Magnetic moments of CuCoNbO4 (P4122)

The starting structure is that of LiZnNbO4 (P4122), with Zn replaced by Co, and Li replaced by Cu.

Method
VASP relaxed the atoms and the lattice in PBE+U, with PBE PAW potentials (O, Co, Cu, Nb_pv), a 520 eV cutoff, Gaussian smearing of 0.05 eV, U = 3.32 eV on Co d and 4×4×3 k-points along the computed cell's own vectors. r2SCAN was run once at that geometry, with no U, from the same starting spins. The spins are collinear and spin–orbit coupling is left out, so no moment has an orbital part. An atom's moment is the part within a sphere round it, so the atoms' moments needn't add up to the cell's. In a test, such moments on V to Ni lay typically 0.2 to 0.4 μB from measured ordered moments. In a test, a search of spin orders like the one below ended with antiparallel spins for three in four known antiferromagnets, and with parallel ones for seven in eight ferromagnets.

Computing times, on virtual CPUs of a shared Intel Xeon server
Method | k-points | Work | Runs | Total CPU time
PBE+U (VASP) | 4×4×3 | 1 cell of 28 atoms, relaxed | 6 | 5.2 h
r2SCAN (VASP) | 4×4×3 | 1 cell of 28 atoms, fixed geometry | 1 | 1.7 h
A total includes any relaxation, mostly from another method's geometry, and further runs for band edges, spin states, other properties or references, whose cells and meshes can differ.

The atoms moved far, or the cell changed much in shape, as it relaxed. So its bonds may not be those of the starting structure. The PBE+U formation energy is against the pure elements, each relaxed by the same method but with no U on Co. It includes the fitted corrections of Wang et al. (2021) that the Materials Project uses: −0.687 eV for each O and −1.638 eV for each Co. In a test on known compounds, such values lay typically 0.05 eV per atom from measured enthalpies, and over 0.18 in one case of ten. It doesn't show whether the crystal is stable against other compounds.

Structure
The crystal is tetragonal (P4122). Its 28-atom cell in POSCAR format:
CuCoNbO4
1.0
6.2855 0 0
0 6.2855 0
0 0 9.0797
O Co Cu Nb
16 4 4 4
Direct
0.2875 0.9845 0.9679
0.0155 0.2875 0.2179
0.9845 0.7125 0.7179
0.2875 0.0155 0.5321
0.7125 0.9845 0.0321
0.7125 0.0155 0.4679
0.9845 0.2875 0.7821
0.0155 0.7125 0.2821
0.2826 0.5107 0.0263
0.4893 0.2826 0.2763
0.5107 0.7174 0.7763
0.2826 0.4893 0.4737
0.7174 0.5107 0.9737
0.7174 0.4893 0.5263
0.5107 0.2826 0.7237
0.4893 0.7174 0.2237
0.2765 0.2765 0.875
0.7235 0.2765 0.125
0.2765 0.7235 0.625
0.7235 0.7235 0.375
0 0.068 0.5
0.932 0 0.75
0.068 0 0.25
0 0.932 0
0.5 0.2356 0.5
0.7644 0.5 0.75
0.2356 0.5 0.25
0.5 0.7644 0

Spin moments in μB, in the same order of atoms:
PBE+U: 0.04 0.03 0.04 0.03 0.04 −0.03 0.04 −0.03 0.03 0.03 0.03 0.03 0.03 −0.02 0.03 −0.02 2.69 2.70 2.70 −2.69 0.00 0.02 0.00 0.02 0.01 0.03 0.01 0.03
r2SCAN: 0.05 0.05 0.05 0.05 0.05 −0.04 0.05 −0.04 0.04 0.04 0.05 0.04 0.05 −0.03 0.04 −0.03 2.64 2.64 2.64 −2.63 0.00 0.03 0.00 0.03 0.01 0.02 0.01 0.02

Results
Net spin moment of the 28-atom cell: PBE+U gives 6.00 μB, r2SCAN gives 6.00 μB
Formation energy: PBE+U gives −1.969 eV/atom
Volume: PBE+U gives 12.81 Å³ per atom

In PBE+U the state given has antiparallel spins that don't cancel, and a gap at the computed k-points. Its spins started with sizes of 4 μB on Co. The crystal was first relaxed from a start with parallel spins, and two other patterns of signs were then tried at that geometry. The lower lay 2 meV per atom of Co below the first state, so it was relaxed in its turn and is the one given. The first had parallel spins, with a net moment of 12.00 μB for this cell. So small a difference leaves the true order open. The relaxation kept the symmetry of the atoms and their starting spins. Any distortions of under 0.02 Å were then averaged out.